Relaxed structures: Sr3ZnAl3Si2

In Sr3ZnAl3Si2, every Al atom was replaced by Mg, Ga or Ge. Each began in the structure of Sr3ZnAl3Si2, and the atoms and the lattice relaxed within its symmetry.

Sr3ZnAl3Si2 (P-62m), relaxed in PBEsol (our DFT code):
{"group": "P-62m", "cell": {"a": 7.134, "c": 4.583}, "sites": [["Al", "3g", 0, 0.2425, 0.5], ["Si", "2d", "1/3", "2/3", 0.5], ["Sr", "3f", 0, 0.5806, 0], ["Zn", "1a", 0, 0, 0]]}

Sr3ZnAl3Si2 (P-62m), relaxed in PBEsol+D3(BJ) (GPAW):
{"group": "P-62m", "cell": {"a": 7.036, "c": 4.535}, "sites": [["Al", "3g", 0, 0.2418, 0.5], ["Si", "2d", "1/3", "2/3", 0.5], ["Sr", "3f", 0, 0.5799, 0], ["Zn", "1a", 0, 0, 0]]}

Sr3ZnAl3Si2 (P-62m), relaxed in revTPSS (VASP):
{"group": "P-62m", "cell": {"a": 7.152, "c": 4.601}, "sites": [["Al", "3g", 0, 0.2417, 0.5], ["Si", "2d", "1/3", "2/3", 0.5], ["Sr", "3f", 0, 0.5813, 0], ["Zn", "1a", 0, 0, 0]]}

Sr3ZnAl3Si2 (P-62m), relaxed in TM (VASP):
{"group": "P-62m", "cell": {"a": 7.124, "c": 4.59}, "sites": [["Al", "3g", 0, 0.2415, 0.5], ["Si", "2d", "1/3", "2/3", 0.5], ["Sr", "3f", 0, 0.5803, 0], ["Zn", "1a", 0, 0, 0]]}

Sr3ZnMg3Si2 (P-62m), relaxed in PBEsol (our DFT code):
{"group": "P-62m", "cell": {"a": 7.506, "c": 4.662}, "sites": [["Mg", "3g", 0, 0.2489, 0.5], ["Si", "2d", "1/3", "2/3", 0.5], ["Sr", "3f", 0, 0.5765, 0], ["Zn", "1a", 0, 0, 0]]}

Sr3ZnMg3Si2 (P-62m), relaxed in PBEsol+D3(BJ) (GPAW):
{"group": "P-62m", "cell": {"a": 7.396, "c": 4.596}, "sites": [["Mg", "3g", 0, 0.2476, 0.5], ["Si", "2d", "1/3", "2/3", 0.5], ["Sr", "3f", 0, 0.5758, 0], ["Zn", "1a", 0, 0, 0]]}

Sr3ZnMg3Si2 (P-62m), relaxed in revTPSS (VASP):
{"group": "P-62m", "cell": {"a": 7.518, "c": 4.718}, "sites": [["Mg", "3g", 0, 0.2487, 0.5], ["Si", "2d", "1/3", "2/3", 0.5], ["Sr", "3f", 0, 0.5772, 0], ["Zn", "1a", 0, 0, 0]]}

Sr3ZnMg3Si2 (P-62m), relaxed in TM (VASP):
{"group": "P-62m", "cell": {"a": 7.477, "c": 4.699}, "sites": [["Mg", "3g", 0, 0.2483, 0.5], ["Si", "2d", "1/3", "2/3", 0.5], ["Sr", "3f", 0, 0.5762, 0], ["Zn", "1a", 0, 0, 0]]}

Sr3ZnGa3Si2 (P-62m), relaxed in PBEsol (our DFT code):
{"group": "P-62m", "cell": {"a": 7.184, "c": 4.517}, "sites": [["Ga", "3g", 0, 0.2505, 0.5], ["Si", "2d", "1/3", "2/3", 0.5], ["Sr", "3f", 0, 0.5841, 0], ["Zn", "1a", 0, 0, 0]]}

Sr3ZnGa3Si2 (P-62m), relaxed in PBEsol+D3(BJ) (GPAW):
{"group": "P-62m", "cell": {"a": 7.084, "c": 4.461}, "sites": [["Ga", "3g", 0, 0.247, 0.5], ["Si", "2d", "1/3", "2/3", 0.5], ["Sr", "3f", 0, 0.5829, 0], ["Zn", "1a", 0, 0, 0]]}

Sr3ZnGa3Si2 (P-62m), relaxed in revTPSS (VASP):
{"group": "P-62m", "cell": {"a": 7.205, "c": 4.532}, "sites": [["Ga", "3g", 0, 0.2481, 0.5], ["Si", "2d", "1/3", "2/3", 0.5], ["Sr", "3f", 0, 0.5843, 0], ["Zn", "1a", 0, 0, 0]]}

Sr3ZnGa3Si2 (P-62m), relaxed in TM (VASP):
{"group": "P-62m", "cell": {"a": 7.169, "c": 4.531}, "sites": [["Ga", "3g", 0, 0.2495, 0.5], ["Si", "2d", "1/3", "2/3", 0.5], ["Sr", "3f", 0, 0.5837, 0], ["Zn", "1a", 0, 0, 0]]}

Sr3ZnGe3Si2 (P-62m), unstable to distortion according to a learned potential, relaxed in PBEsol (our DFT code):
{"group": "P-62m", "cell": {"a": 7.201, "c": 4.547}, "sites": [["Ge", "3g", 0, 0.2703, 0.5], ["Si", "2d", "1/3", "2/3", 0.5], ["Sr", "3f", 0, 0.5996, 0], ["Zn", "1a", 0, 0, 0]]}

Sr3ZnGe3Si2 (P-62m), unstable to distortion according to a learned potential, relaxed in PBEsol+D3(BJ) (GPAW):
{"group": "P-62m", "cell": {"a": 7.087, "c": 4.48}, "sites": [["Ge", "3g", 0, 0.2636, 0.5], ["Si", "2d", "1/3", "2/3", 0.5], ["Sr", "3f", 0, 0.5975, 0], ["Zn", "1a", 0, 0, 0]]}

Sr3ZnGe3Si2 (P-62m), unstable to distortion according to a learned potential, relaxed in revTPSS (VASP):
{"group": "P-62m", "cell": {"a": 7.238, "c": 4.554}, "sites": [["Ge", "3g", 0, 0.2672, 0.5], ["Si", "2d", "1/3", "2/3", 0.5], ["Sr", "3f", 0, 0.5988, 0], ["Zn", "1a", 0, 0, 0]]}

Sr3ZnMg3Si2 (P-62m), held on the lattice of Sr3ZnAl3Si2, relaxed in r2SCAN (our DFT code):
{"group": "P-62m", "cell": {"a": 7.22, "c": 4.629}, "sites": [["Mg", "3g", 0, 0.2469, 0.5], ["Si", "2d", "1/3", "2/3", 0.5], ["Sr", "3f", 0, 0.5736, 0], ["Zn", "1a", 0, 0, 0]]}

Sr3ZnMg3Si2 (P-62m), held on the lattice of Sr3ZnAl3Si2, relaxed in PBEsol (our DFT code):
{"group": "P-62m", "cell": {"a": 7.134, "c": 4.583}, "sites": [["Mg", "3g", 0, 0.2464, 0.5], ["Si", "2d", "1/3", "2/3", 0.5], ["Sr", "3f", 0, 0.574, 0], ["Zn", "1a", 0, 0, 0]]}

Sr3ZnMg3Si2 (P-62m), held on the lattice of Sr3ZnAl3Si2, relaxed in PBEsol+D3(BJ) (GPAW):
{"group": "P-62m", "cell": {"a": 7.036, "c": 4.535}, "sites": [["Mg", "3g", 0, 0.245, 0.5], ["Si", "2d", "1/3", "2/3", 0.5], ["Sr", "3f", 0, 0.5732, 0], ["Zn", "1a", 0, 0, 0]]}

Sr3ZnMg3Si2 (P-62m), held on the lattice of Sr3ZnAl3Si2, relaxed in revTPSS (VASP):
{"group": "P-62m", "cell": {"a": 7.152, "c": 4.601}, "sites": [["Mg", "3g", 0, 0.2463, 0.5], ["Si", "2d", "1/3", "2/3", 0.5], ["Sr", "3f", 0, 0.5749, 0], ["Zn", "1a", 0, 0, 0]]}

Sr3ZnMg3Si2 (P-62m), held on the lattice of Sr3ZnAl3Si2, relaxed in TM (VASP):
{"group": "P-62m", "cell": {"a": 7.124, "c": 4.591}, "sites": [["Mg", "3g", 0, 0.2457, 0.5], ["Si", "2d", "1/3", "2/3", 0.5], ["Sr", "3f", 0, 0.574, 0], ["Zn", "1a", 0, 0, 0]]}
